Relaxed structures: CaCu2Al2

In CaCu2Al2, one Al atom in 10 was replaced by Ga or Ge. All runs used one cell of 25 atoms, in which the atoms and the lattice relaxed.

CaCu2Al2 (I4/mmm), relaxed in r2SCAN:
{"group": "I4/mmm", "cell": {"a": 4.074, "c": 10.656}, "sites": [["Al", "4d", 0, 0.5, 0.25], ["Ca", "2a", 0, 0, 0], ["Cu", "4e", 0, 0, 0.384]]}

CaCu2Al2 (I4/mmm), relaxed in PBEsol:
{"group": "I4/mmm", "cell": {"a": 4.044, "c": 10.647}, "sites": [["Al", "4d", 0, 0.5, 0.25], ["Ca", "2a", 0, 0, 0], ["Cu", "4e", 0, 0, 0.3852]]}

CaCu2Al2 (I4/mmm), relaxed in r2SCAN+D3(BJ):
{"group": "I4/mmm", "cell": {"a": 4.044, "c": 10.589}, "sites": [["Al", "4d", 0, 0.5, 0.25], ["Ca", "2a", 0, 0, 0], ["Cu", "4e", 0, 0, 0.3846]]}

CaCu2Al2 (I4/mmm), relaxed in HISS:
{"group": "I4/mmm", "cell": {"a": 4.089, "c": 10.874}, "sites": [["Al", "4d", 0, 0.5, 0.25], ["Ca", "2a", 0, 0, 0], ["Cu", "4e", 0, 0, 0.383]]}

CaCu2Al2 (I4/mmm), relaxed in HSE06:
{"group": "I4/mmm", "cell": {"a": 4.092, "c": 10.866}, "sites": [["Al", "4d", 0, 0.5, 0.25], ["Ca", "2a", 0, 0, 0], ["Cu", "4e", 0, 0, 0.3834]]}

Ga substituting for Al in CaCu2Al2 (I4/mmm), 1 in 10, relaxed in r2SCAN:
{"group": "I-4", "cell": {"a": 9.112, "c": 10.635}, "sites": [["Al", "2d", 0, 0.5, 0.75], ["Al", "8g", 0.1002, 0.1991, 0.2502], ["Al", "8g", 0.1004, 0.2002, 0.7499], ["Ca", "2a", 0, 0, 0], ["Ca", "8g", 0.0999, 0.6992, 0.4991], ["Cu", "4e", 0, 0, 0.3842], ["Cu", "8g", 0.0999, 0.7002, 0.8841], ["Cu", "8g", 0.1002, 0.7002, 0.1164], ["Ga", "2c", 0, 0.5, 0.25]]}

Ga substituting for Al in CaCu2Al2 (I4/mmm), 1 in 10, relaxed in PBEsol:
{"group": "I-4", "cell": {"a": 9.039, "c": 10.634}, "sites": [["Al", "2d", 0, 0.5, 0.75], ["Al", "8g", 0.1, 0.1996, 0.2502], ["Al", "8g", 0.1004, 0.2001, 0.75], ["Ca", "2a", 0, 0, 0], ["Ca", "8g", 0.0999, 0.6993, 0.4992], ["Cu", "4e", 0, 0, 0.3853], ["Cu", "8g", 0.1001, 0.7003, 0.8852], ["Cu", "8g", 0.1001, 0.7001, 0.1148], ["Ga", "2c", 0, 0.5, 0.25]]}

Ga substituting for Al in CaCu2Al2 (I4/mmm), 1 in 10, relaxed in r2SCAN+D3(BJ):
{"group": "I-4", "cell": {"a": 9.042, "c": 10.569}, "sites": [["Al", "2d", 0, 0.5, 0.75], ["Al", "8g", 0.1001, 0.1993, 0.2502], ["Al", "8g", 0.1003, 0.2001, 0.75], ["Ca", "2a", 0, 0, 0], ["Ca", "8g", 0.0999, 0.6992, 0.4992], ["Cu", "4e", 0, 0, 0.3847], ["Cu", "8g", 0.1, 0.7002, 0.8846], ["Cu", "8g", 0.1001, 0.7002, 0.1156], ["Ga", "2c", 0, 0.5, 0.25]]}

Ga substituting for Al in CaCu2Al2 (I4/mmm), 1 in 10, relaxed in HISS:
{"group": "I-4", "cell": {"a": 9.14, "c": 10.861}, "sites": [["Al", "2d", 0, 0.5, 0.75], ["Al", "8g", 0.0997, 0.1998, 0.2503], ["Al", "8g", 0.1009, 0.1999, 0.75], ["Ca", "2a", 0, 0, 0], ["Ca", "8g", 0.1, 0.6994, 0.4995], ["Cu", "4e", 0, 0, 0.3832], ["Cu", "8g", 0.1001, 0.6999, 0.1165], ["Cu", "8g", 0.1001, 0.7006, 0.8826], ["Ga", "2c", 0, 0.5, 0.25]]}

Ga substituting for Al in CaCu2Al2 (I4/mmm), 1 in 10, relaxed in HSE06:
{"group": "I-4", "cell": {"a": 9.149, "c": 10.855}, "sites": [["Al", "2d", 0, 0.5, 0.75], ["Al", "8g", 0.0999, 0.1995, 0.2503], ["Al", "8g", 0.1007, 0.2, 0.7499], ["Ca", "2a", 0, 0, 0], ["Ca", "8g", 0.0999, 0.6994, 0.4995], ["Cu", "4e", 0, 0, 0.3836], ["Cu", "8g", 0.1, 0.7004, 0.8832], ["Cu", "8g", 0.1003, 0.7004, 0.1163], ["Ga", "2c", 0, 0.5, 0.25]]}

Ge substituting for Al in CaCu2Al2 (I4/mmm), 1 in 10, relaxed in r2SCAN:
{"group": "I-4", "cell": {"a": 9.112, "c": 10.616}, "sites": [["Al", "2d", 0, 0.5, 0.75], ["Al", "8g", 0.1005, 0.1978, 0.2506], ["Al", "8g", 0.1015, 0.1999, 0.7507], ["Ca", "2a", 0, 0, 0], ["Ca", "8g", 0.1001, 0.6986, 0.4985], ["Cu", "4e", 0, 0, 0.3844], ["Cu", "8g", 0.0993, 0.6986, 0.1166], ["Cu", "8g", 0.1003, 0.7005, 0.8839], ["Ge", "2c", 0, 0.5, 0.25]]}

Ge substituting for Al in CaCu2Al2 (I4/mmm), 1 in 10, relaxed in PBEsol:
{"group": "I-4", "cell": {"a": 9.05, "c": 10.592}, "sites": [["Al", "2d", 0, 0.5, 0.75], ["Al", "8g", 0.1002, 0.1983, 0.2504], ["Al", "8g", 0.1014, 0.2, 0.7507], ["Ca", "2a", 0, 0, 0], ["Ca", "8g", 0.1001, 0.6987, 0.4986], ["Cu", "4e", 0, 0, 0.3853], ["Cu", "8g", 0.0993, 0.6985, 0.1154], ["Cu", "8g", 0.1003, 0.7005, 0.885], ["Ge", "2c", 0, 0.5, 0.25]]}

Ge substituting for Al in CaCu2Al2 (I4/mmm), 1 in 10, relaxed in r2SCAN+D3(BJ):
{"group": "I-4", "cell": {"a": 9.043, "c": 10.548}, "sites": [["Al", "2d", 0, 0.5, 0.75], ["Al", "8g", 0.1004, 0.1981, 0.2506], ["Al", "8g", 0.1014, 0.1999, 0.7507], ["Ca", "2a", 0, 0, 0], ["Ca", "8g", 0.1001, 0.6986, 0.4986], ["Cu", "4e", 0, 0, 0.3849], ["Cu", "8g", 0.0993, 0.6987, 0.1159], ["Cu", "8g", 0.1004, 0.7005, 0.8844], ["Ge", "2c", 0, 0.5, 0.25]]}

Ge substituting for Al in CaCu2Al2 (I4/mmm), 1 in 10, relaxed in HISS:
{"group": "I-4", "cell": {"a": 9.15, "c": 10.798}, "sites": [["Al", "2d", 0, 0.5, 0.75], ["Al", "8g", 0.0996, 0.1994, 0.251], ["Al", "8g", 0.1032, 0.1989, 0.7516], ["Ca", "2a", 0, 0, 0], ["Ca", "8g", 0.1001, 0.6989, 0.4992], ["Cu", "4e", 0, 0, 0.3829], ["Cu", "8g", 0.0984, 0.6972, 0.1161], ["Cu", "8g", 0.1007, 0.7015, 0.8813], ["Ge", "2c", 0, 0.5, 0.25]]}

Ge substituting for Al in CaCu2Al2 (I4/mmm), 1 in 10, relaxed in HSE06:
{"group": "I-4", "cell": {"a": 9.158, "c": 10.798}, "sites": [["Al", "2d", 0, 0.5, 0.75], ["Al", "8g", 0.0998, 0.1991, 0.2509], ["Al", "8g", 0.1026, 0.1992, 0.7513], ["Ca", "2a", 0, 0, 0], ["Ca", "8g", 0.1001, 0.6988, 0.499], ["Cu", "4e", 0, 0, 0.3835], ["Cu", "8g", 0.0988, 0.698, 0.116], ["Cu", "8g", 0.1006, 0.7012, 0.8822], ["Ge", "2c", 0, 0.5, 0.25]]}
